Crystal record: In2SnTe3S2 (P1)

In2SnTe3S2 was built from In2SnSe5 (P1) by replacing Se by S, then replacing 60% of the S by Te in an ordered pattern.

Method
Our DFT code relaxed the cell in PBEsol, with our DFT code's soft PAW datasets, plane waves to 420 eV, Gaussian smearing of 0.02 eV. That geometry also served for the hybrid HSE06 (our DFT code).

Computing times, on virtual CPUs of a shared AMD EPYC server
Method | k-points | One run
PBEsol (our DFT code) | 5×5×4 | 1.7 min on 1 CPU
r2SCAN (our DFT code) | 5×5×4 | 90 s on 1 CPU
B1WC (VASP) | 3×3×3 | not given
HSE06 (our DFT code) | 3×3×3 | 93 s on 2 CPUs
One run is the wall time to compute the 8-atom cell from scratch, at fixed geometry with those k-points, plus any analysis of its bands, orbitals and charges, which differs between methods. Semilocal runs correct the energies, forces and stresses of B1WC (VASP) and HSE06 (our DFT code) for a coarse k-mesh, and a single run's time leaves them out.

An atom moved by 0.8 Å as the cell relaxed, so its bonds may not be those that it was built with. Spin-orbit coupling is left out of the properties listed below, though the crystal holds Te. The formation energy's elemental references include the S8 molecule. The HSE06 k-mesh is coarse, which can put its gap about 0.05 eV off. A review of the runs doubts the band gap from r2SCAN (our DFT code), as the k-points may have missed a band edge, or a crossing of bands.

Structure
Triclinic, P1 (No. 1), with a = 6.815 Å, b = 7.089 Å, c = 7.280 Å, α = 64.4°, β = 72.2°, γ = 67.0°
Te (0.985, 0.664, 0.931), (0.625, 0.252, 0.168), (0.631, 0.623, 0.456)
S (0.234, 0.736, 0.273), (0.261, 0.215, 0.717)
In (0.010, 0.021, 0.002), (0.420, 0.417, 0.841)
Sn (0.991, 0.586, 0.577)

Properties
Band gap (eV): PBEsol gives 0.57, HSE06 gives 1.28
Formation energy (eV/atom): PBEsol gives −0.212
Volume per atom (Å³): PBEsol gives 36.01
Bulk modulus (GPa): PBEsol gives 17

In PBEsol the gap is indirect; the valence edge is mainly Te p. r2SCAN in our DFT code disagrees on the formation energy, giving −0.364 eV/atom. OptPBE-vdW in the program VASP has no result, as it relaxes the crystal to another structure. PBEsol+D3(BJ) in the program VASP has no result, as its relaxation didn't settle in 14 steps.

Stability
At 0 K, PBEsol finds a vibration that is very soft or unstable, though r2SCAN in our DFT code finds no imaginary vibration at the zone centre.